Relaxed structures: PdTa2S3Se3

A uniaxial stress strained a sheet of PdTa2S3Se3 in its plane, at right angles to a shortest lattice vector. Positive strain is tensile. The atoms and the rest of the lattice relaxed, so that the only stress is the imposed one.

A sheet of PdTa2S3Se3, relaxed in PBE (VASP):
9
Lattice="9.3437 -1.6664 0 0 3.3327 0 0 0 16.755" pbc="T T F"
Se 1.547 0 6.484
Se 7.291 1.666 7.06
S 4.527 0 7.352
Ta 2.806 1.666 8.076
Pd 0.008 0 8.426
Ta 6.562 0 8.969
S 1.972 0 9.731
Se 4.793 1.666 10.021
S 7.868 1.666 10.258

A sheet of PdTa2S3Se3, +1.2% uniaxial strain in its plane, at right angles to a shortest lattice vector, relaxed in PBE (VASP):
9
Lattice="9.4556 -1.6633 0 0 3.3267 0 0 0 16.755" pbc="T T F"
Se 1.572 0 6.498
Se 7.388 1.663 7.064
S 4.575 0 7.354
Ta 2.848 1.663 8.079
Pd 0.007 0 8.427
Ta 6.632 0 8.965
S 1.989 0 9.726
Se 4.859 1.663 10.019
S 7.952 1.663 10.245

A sheet of PdTa2S3Se3, +2.4% uniaxial strain in its plane, at right angles to a shortest lattice vector, relaxed in PBE (VASP):
9
Lattice="9.5677 -1.6606 0 0 3.3212 0 0 0 16.755" pbc="T T F"
Se 1.597 0 6.513
Se 7.485 1.661 7.068
S 4.623 0 7.355
Ta 2.889 1.661 8.082
Pd 0.007 0 8.427
Ta 6.703 0 8.962
S 2.006 0 9.72
Se 4.925 1.661 10.017
S 8.037 1.661 10.233

A sheet of PdTa2S3Se3, +4.8% uniaxial strain in its plane, at right angles to a shortest lattice vector, relaxed in PBE (VASP):
9
Lattice="9.7919 -1.655 0 0 3.31 0 0 0 16.755" pbc="T T F"
Se 1.645 0 6.54
Se 7.678 1.655 7.074
S 4.715 0 7.36
Ta 2.969 1.655 8.089
Pd 0.005 0 8.428
Ta 6.846 0 8.953
S 2.041 0 9.712
Se 5.061 1.655 10.012
S 8.208 1.655 10.209

A sheet of PdTa2S3Se3, +4.8% uniaxial strain in its plane, at right angles to a shortest lattice vector, other dimensions held, relaxed in PBE (VASP):
9
Lattice="9.7919 -1.6664 0 0 3.3329 0 0 0 16.755" pbc="T T F"
Se 1.65 0 6.546
Se 7.677 1.666 7.075
S 4.712 0 7.365
Ta 2.97 1.666 8.093
Pd 0.005 0 8.428
Ta 6.846 0 8.95
S 2.042 0 9.711
Se 5.064 1.666 10.005
S 8.202 1.666 10.203
